Relaxed structures: SnO

Sheets with different numbers of (001) layers were taken from layered SnO, stacked as in the bulk. Each sheet stands free in vacuum, and its atoms and in-plane lattice relaxed.

A sheet of SnO (P4/nmm), 4 layers, relaxed in r2SCAN+D3(BJ) (VASP):
16
Lattice="3.7904 0 0 0 3.7904 0 0 0 29.8569" pbc="T T F"
Sn 1.895 0 6.511
O 0 0 7.678
O 1.895 1.895 7.678
Sn 0 1.895 8.839
Sn 1.895 0 11.356
O 0 0 12.512
O 1.895 1.895 12.512
Sn 0 1.895 13.668
Sn 1.895 0 16.189
O 0 0 17.345
O 1.895 1.895 17.345
Sn 0 1.895 18.501
Sn 1.895 0 21.018
O 0 0 22.179
O 1.895 1.895 22.179
Sn 0 1.895 23.346
